Mg2Zr2Ag (I4/mmm)

This crystal was derived from Sc2Zr2Ag (I4/mmm) by replacing Sc by Mg.

The DFT code relaxed the cell in r2SCAN, with the DFT code's soft PAW datasets, plane waves to 500 eV, Gaussian smearing of 0.1 eV. A copy was also relaxed with the hybrid HSE06, PBEsol and the hybrid HSE03.

Computing times, on virtual CPUs of a shared Intel Xeon server
Method | k-points | One run
r2SCAN | 12×12×12 | 2 min on 2 CPUs
PBEsol | 12×12×12 | 3.1 min on 1 CPU
r2SCAN+SOC | 12×12×12 | 3.3 min on 2 CPUs
HSE03 | 10×10×10 | 83 s on 12 CPUs
HSE06 | 10×10×10 | 1.7 min on 12 CPUs
One run is the wall time to compute the 5-atom cell from scratch, at fixed geometry with those k-points, plus any analysis of its bands, orbitals and charges, which differs between methods.

HSE06 tends to make a metal's bands too wide and its moments too large, so a GGA is often nearer to measurement. HSE03 tends to make a metal's bands too wide and its moments too large, so a GGA is often nearer to measurement. HSE03 is the screened hybrid HSE with about the range that was first printed for it, which is shorter than HSE06's. The density of states is a broadened average over interpolated bands, and can be 20% or more from the value at the Fermi level itself.

The crystal is tetragonal (I4/mmm). Its primitive cell in POSCAR format:
Mg2Zr2Ag
1.0
0 -3.1357 0
-3.1357 0 0
1.5679 -1.5679 -10.7389
Mg Zr Ag
2 2 1
Direct
0.4162 0.5838 0.1677
0.5838 0.4162 0.8323
0.1981 0.8019 0.6039
0.8019 0.1981 0.3961
0 0 0

At 0 K, r2SCAN finds no imaginary vibration at the zone centre.

Property | Method and value
Formation energy (eV/atom) | r2SCAN gives −0.102, HSE06 gives −0.109, PBEsol gives −0.112
Volume per atom (Å³) | r2SCAN gives 21.12, HSE06 gives 21.35, PBEsol gives 20.47, HSE03 gives 21.37
Bulk modulus (GPa) | PBEsol gives 72
Density of states at E_F (states/eV per atom) | r2SCAN gives 0.58, HSE06 gives 0.45, PBEsol gives 0.63, HSE03 gives 0.51
Shear modulus (GPa) | PBEsol gives 35
Debye temperature from elasticity (K) | PBEsol gives 305
Highest phonon at Γ (cm⁻¹) | r2SCAN gives 226, PBEsol gives 231

It has no band gap in r2SCAN, and the states at the Fermi level are mainly Zr d. It has none in HSE03 or HSE06 either. The machine-learned potential SevenNet-0 has no result, as it relaxes the crystal to another structure.